Relaxed structures: AgCuF6

Films of AgCuF6 with (11-20) faces were cut to different thicknesses. Each has the bulk's composition, and bare surfaces. The in-plane lattice was held at the bulk's, and all atoms relaxed.

The (11-20) surface of AgCuF6 (R-3), 5.2 Å film, spin-polarized, relaxed in PBEsol:
16
Lattice="7.5491 0.0007 0 -0.2686 5.4253 0 0 0 17.8337" pbc="T T F"
F 3.848 1.153 6.358
F 0.328 4.007 6.435
F 5.655 3.126 7.162
Ag 3.673 2.613 7.516
Cu -0.113 2.749 7.521
F 1.636 2.19 7.627
F 6.966 1.339 8.465
F 3.463 4.166 8.62
F -0.091 3.973 9.214
F 4.224 1.374 9.369
F 2.004 0.523 10.207
Ag 7.517 0.1 10.318
Cu 3.484 5.389 10.312
F 5.265 5.013 10.672
F 3.044 4.132 11.399
F 7.342 1.561 11.476

The (11-20) surface of AgCuF6 (R-3), 5.2 Å film, spin-polarized, relaxed in r2SCAN:
16
Lattice="7.3786 -0.1904 0 -0.3999 5.3915 0 0 0 17.8337" pbc="T T F"
F 3.78 1.009 6.423
F 0.467 4.007 6.562
F 5.542 3.017 7.111
Ag 3.586 2.518 7.509
Cu -0.111 2.715 7.526
F 1.584 2.065 7.702
F 6.702 1.11 8.382
F 3.348 4.103 8.552
F -0.259 3.889 9.281
F 4.166 1.3 9.451
F 1.906 0.535 10.132
Ag 7.282 -0.108 10.325
Cu 3.2 5.278 10.308
F 4.926 4.785 10.722
F 2.622 3.985 11.272
F 7.088 1.401 11.411

The (11-20) surface of AgCuF6 (R-3), 7.9 Å film, spin-polarized, relaxed in PBEsol:
24
Lattice="7.5491 0.0007 0 -0.2686 5.4253 0 0 0 20.4547" pbc="T T F"
F 3.701 1.137 6.253
F 0.376 3.836 6.347
F 5.732 2.839 6.974
Ag 3.73 2.586 7.445
Cu -0.056 2.626 7.495
F 1.711 2.25 7.79
F 7.047 1.208 8.492
F 3.738 4.141 8.579
F 7.289 3.876 9.087
F 4.329 1.368 9.246
F 2.059 0.345 9.742
Ag 0 0 10.227
Cu 3.775 0 10.227
F 5.222 5.081 10.713
F 2.952 4.058 11.209
F -0.009 1.55 11.368
F 3.543 1.285 11.876
F 0.233 4.218 11.963
F 5.57 3.176 12.665
Ag 3.551 2.84 13.009
Cu 7.337 2.8 12.96
F 1.549 2.587 13.48
F 6.905 1.59 14.108
F 3.58 4.289 14.202

The (11-20) surface of AgCuF6 (R-3), 7.9 Å film, spin-polarized, relaxed in r2SCAN:
24
Lattice="7.3786 -0.1904 0 -0.3999 5.3915 0 0 0 20.4547" pbc="T T F"
F 3.408 1.052 6.433
F 0.393 4.014 6.531
F 5.587 2.661 6.852
Ag 3.631 2.57 7.5
Cu -0.087 2.687 7.506
F 1.641 2.442 8.025
F 6.847 1.023 8.36
F 3.838 4.183 8.522
F 6.763 3.602 9.215
F 4.159 1.392 9.41
F 1.985 0.089 9.582
Cu 3.689 -0.095 10.227
Ag 0 0 10.227
F 4.993 5.112 10.873
F 2.819 3.809 11.045
F 0.216 1.599 11.24
F 3.141 1.018 11.932
F 0.132 4.178 12.095
F 5.338 2.759 12.43
Cu 7.066 2.514 12.948
Ag 3.347 2.631 12.955
F 1.392 2.54 13.603
F 6.586 1.187 13.923
F 3.571 4.149 14.022

The (11-20) surface of AgCuF6 (R-3), 10.5 Å film, spin-polarized, relaxed in PBEsol:
32
Lattice="7.5491 0.0007 0 -0.2686 5.4253 0 0 0 23.0757" pbc="T T F"
F 3.471 1.315 6.283
F 0.219 4.018 6.363
F 5.661 2.793 6.925
Ag 3.684 2.737 7.488
Cu -0.125 2.771 7.507
F 1.675 2.619 7.901
F 7.094 1.3 8.473
F 3.933 4.326 8.604
F 7.031 3.932 9.097
F 4.058 1.459 9.257
F 1.959 0.013 9.696
Ag 0.003 0.078 10.213
Cu 3.511 5.388 10.206
F 5.599 0.001 10.725
F 3.251 3.883 11.179
F 0.305 1.705 11.292
F 3.335 1.008 11.784
F 0.121 4.256 11.896
F 5.591 2.713 12.351
Ag 3.637 2.635 12.862
Cu 7.41 2.751 12.87
F 1.681 2.7 13.38
F 7.131 1.255 13.819
F 3.89 4.207 13.979
F 6.988 3.813 14.472
F 4.095 1.414 14.602
F 1.965 0.094 15.175
Cu 3.497 5.367 15.569
Ag 7.237 5.402 15.588
F 5.259 5.346 16.15
F 3.152 4.12 16.713
F 0.169 1.398 16.793

The (11-20) surface of AgCuF6 (R-3), 13.1 Å film, spin-polarized, relaxed in PBEsol:
40
Lattice="7.5491 0.0007 0 -0.2686 5.4253 0 0 0 25.6967" pbc="T T F"
F 3.469 1.289 6.311
F 0.229 3.935 6.345
F 5.669 2.743 6.946
Cu -0.119 2.717 7.52
Ag 3.685 2.718 7.507
F 1.677 2.581 7.919
F 7.091 1.239 8.495
F 3.934 4.319 8.608
F 7.068 3.902 9.079
F 4.112 1.454 9.253
F 1.995 0.032 9.696
Ag 0.015 0.048 10.209
Cu 3.52 5.386 10.216
F 5.321 5.355 10.714
F 3.196 3.85 11.177
F 0.3 1.675 11.304
F 3.403 1.039 11.753
F 0.134 4.25 11.844
F 5.613 2.713 12.348
Cu -0.134 2.713 12.848
Ag 3.64 2.713 12.848
F 1.667 2.713 13.349
F 7.147 1.176 13.853
F 3.877 4.387 13.944
F 6.981 3.751 14.393
F 4.084 1.576 14.52
F 1.96 0.071 14.983
Cu 3.76 0.04 15.48
Ag 7.265 5.378 15.488
F 5.286 5.394 16.001
F 3.168 3.972 16.444
F 0.212 1.524 16.617
F 3.347 1.107 17.089
F 0.19 4.187 17.202
F 5.604 2.845 17.778
Ag 3.595 2.708 18.19
Cu 7.399 2.709 18.176
F 1.612 2.683 18.751
F 7.052 1.491 19.352
F 3.811 4.137 19.386
